Relaxed structures: MgSiP2

In MgSiP2, one Mg atom in 16 was replaced by Na, Sb or Bi. All runs used one cell of 64 atoms, in which the atoms and the lattice relaxed.

Na substituting for Mg in MgSiP2 (I-42d), 1 in 16, spin-polarized, relaxed in r2SCAN:
{"group": "I-4", "cell": {"a": 11.529, "c": 20.168}, "sites": [["Mg", "2b", 0, 0, 0.5], ["Mg", "4f", 0, 0.5, 0.5007], ["Mg", "8g", 0.0012, 0.7501, 0.3742], ["Mg", "8g", 0.0016, 0.7504, 0.8758], ["Mg", "8g", 0.2493, 0.2498, 0.2511], ["Na", "2a", 0, 0, 0], ["P", "8g", 0.1028, 0.6242, 0.1874], ["P", "8g", 0.103, 0.126, 0.1867], ["P", "8g", 0.1034, 0.1255, 0.689], ["P", "8g", 0.1037, 0.6243, 0.6872], ["P", "8g", 0.1224, 0.8566, 0.5636], ["P", "8g", 0.1243, 0.352, 0.5626], ["P", "8g", 0.1259, 0.3543, 0.0615], ["P", "8g", 0.1325, 0.8465, 0.0651], ["Si", "2c", 0, 0.5, 0.25], ["Si", "2d", 0, 0.5, 0.75], ["Si", "4e", 0, 0, 0.2488], ["Si", "8g", 0.0001, 0.7484, 0.1241], ["Si", "8g", 0.0003, 0.2494, 0.6257], ["Si", "8g", 0.2462, 0.247, 0.4992]]}

Na substituting for Mg in MgSiP2 (I-42d), 1 in 16, spin-polarized, relaxed in PBEsol:
{"group": "I-4", "cell": {"a": 11.571, "c": 19.847}, "sites": [["Mg", "2b", 0, 0, 0.5], ["Mg", "4f", 0, 0.5, 0.5007], ["Mg", "8g", 0.0017, 0.75, 0.374], ["Mg", "8g", 0.0022, 0.7504, 0.8758], ["Mg", "8g", 0.2494, 0.2499, 0.2519], ["Na", "2a", 0, 0, 0], ["P", "8g", 0.1023, 0.6242, 0.1871], ["P", "8g", 0.1033, 0.1264, 0.187], ["P", "8g", 0.1035, 0.624, 0.6869], ["P", "8g", 0.1036, 0.1258, 0.6894], ["P", "8g", 0.1222, 0.857, 0.564], ["P", "8g", 0.1244, 0.3518, 0.5623], ["P", "8g", 0.1261, 0.3542, 0.0612], ["P", "8g", 0.1325, 0.8468, 0.0654], ["Si", "2c", 0, 0.5, 0.25], ["Si", "2d", 0, 0.5, 0.75], ["Si", "4e", 0, 0, 0.2487], ["Si", "8g", 0.0005, 0.2514, 0.1239], ["Si", "8g", 0.0006, 0.2495, 0.6258], ["Si", "8g", 0.246, 0.2468, 0.4986]]}

Sb substituting for Mg in MgSiP2 (I-42d), 1 in 16, spin-polarized, relaxed in r2SCAN:
{"group": "I-4", "cell": {"a": 11.56, "c": 20.091}, "sites": [["Mg", "2b", 0, 0, 0.5], ["Mg", "4f", 0, 0.5, 0.5011], ["Mg", "8g", 0.0007, 0.7505, 0.3739], ["Mg", "8g", 0.0008, 0.7496, 0.8756], ["Mg", "8g", 0.2491, 0.2495, 0.2506], ["P", "8g", 0.1027, 0.6247, 0.1872], ["P", "8g", 0.1031, 0.1252, 0.1861], ["P", "8g", 0.1034, 0.1252, 0.6894], ["P", "8g", 0.1036, 0.6246, 0.6874], ["P", "8g", 0.1211, 0.8574, 0.5638], ["P", "8g", 0.1238, 0.3515, 0.5633], ["P", "8g", 0.1263, 0.355, 0.0614], ["P", "8g", 0.1345, 0.8429, 0.0641], ["Sb", "2a", 0, 0, 0], ["Si", "2c", 0, 0.5, 0.25], ["Si", "2d", 0, 0.5, 0.75], ["Si", "4e", 0, 0, 0.2485], ["Si", "8g", 0.0002, 0.2489, 0.6263], ["Si", "8g", 0.0012, 0.2522, 0.1242], ["Si", "8g", 0.243, 0.2443, 0.5003]]}

Sb substituting for Mg in MgSiP2 (I-42d), 1 in 16, spin-polarized, relaxed in PBEsol:
{"group": "I-4", "cell": {"a": 11.594, "c": 19.782}, "sites": [["Mg", "2b", 0, 0, 0.5], ["Mg", "4f", 0, 0.5, 0.5012], ["Mg", "8g", 0.0009, 0.7502, 0.3736], ["Mg", "8g", 0.0013, 0.7497, 0.8757], ["Mg", "8g", 0.2492, 0.2495, 0.2511], ["P", "8g", 0.1023, 0.625, 0.187], ["P", "8g", 0.1035, 0.1252, 0.1864], ["P", "8g", 0.1036, 0.1254, 0.6896], ["P", "8g", 0.1037, 0.6243, 0.6872], ["P", "8g", 0.1214, 0.8576, 0.5642], ["P", "8g", 0.1238, 0.3515, 0.5632], ["P", "8g", 0.1264, 0.3549, 0.0612], ["P", "8g", 0.1337, 0.8439, 0.0641], ["Sb", "2a", 0, 0, 0], ["Si", "2c", 0, 0.5, 0.25], ["Si", "2d", 0, 0.5, 0.75], ["Si", "4e", 0, 0, 0.2486], ["Si", "8g", 0.0002, 0.249, 0.6264], ["Si", "8g", 0.0019, 0.2517, 0.124], ["Si", "8g", 0.2431, 0.2444, 0.5002]]}

Bi substituting for Mg in MgSiP2 (I-42d), 1 in 16, relaxed in r2SCAN:
{"group": "I-4", "cell": {"a": 11.555, "c": 20.153}, "sites": [["Bi", "2a", 0, 0, 0], ["Mg", "2b", 0, 0, 0.5], ["Mg", "4f", 0, 0.5, 0.5009], ["Mg", "8g", 0.0011, 0.7505, 0.3744], ["Mg", "8g", 0.0018, 0.7482, 0.8742], ["Mg", "8g", 0.2491, 0.2497, 0.2512], ["P", "8g", 0.1026, 0.6251, 0.6875], ["P", "8g", 0.1029, 0.6237, 0.1872], ["P", "8g", 0.1031, 0.1254, 0.1867], ["P", "8g", 0.104, 0.1253, 0.6893], ["P", "8g", 0.1208, 0.8576, 0.5637], ["P", "8g", 0.1242, 0.3517, 0.5629], ["P", "8g", 0.1258, 0.3543, 0.0613], ["P", "8g", 0.1372, 0.8419, 0.0671], ["Si", "2c", 0, 0.5, 0.25], ["Si", "2d", 0, 0.5, 0.75], ["Si", "4e", 0, 0, 0.249], ["Si", "8g", 0.0008, 0.2487, 0.626], ["Si", "8g", 0.0012, 0.2527, 0.125], ["Si", "8g", 0.2437, 0.2445, 0.4999]]}

Bi substituting for Mg in MgSiP2 (I-42d), 1 in 16, relaxed in PBEsol:
{"group": "I-4", "cell": {"a": 11.587, "c": 19.855}, "sites": [["Bi", "2a", 0, 0, 0], ["Mg", "2b", 0, 0, 0.5], ["Mg", "4f", 0, 0.5, 0.5008], ["Mg", "8g", 0.0013, 0.7502, 0.3744], ["Mg", "8g", 0.0027, 0.7479, 0.8737], ["Mg", "8g", 0.2492, 0.2499, 0.2521], ["P", "8g", 0.1023, 0.625, 0.6873], ["P", "8g", 0.1025, 0.6238, 0.1869], ["P", "8g", 0.1035, 0.1256, 0.1873], ["P", "8g", 0.1043, 0.1256, 0.6894], ["P", "8g", 0.1211, 0.8575, 0.5639], ["P", "8g", 0.1243, 0.3518, 0.5625], ["P", "8g", 0.1258, 0.354, 0.061], ["P", "8g", 0.1369, 0.843, 0.0679], ["Si", "2c", 0, 0.5, 0.25], ["Si", "2d", 0, 0.5, 0.75], ["Si", "4e", 0, 0, 0.2493], ["Si", "8g", 0.0012, 0.2488, 0.6259], ["Si", "8g", 0.0019, 0.2522, 0.125], ["Si", "8g", 0.2441, 0.2448, 0.4995]]}
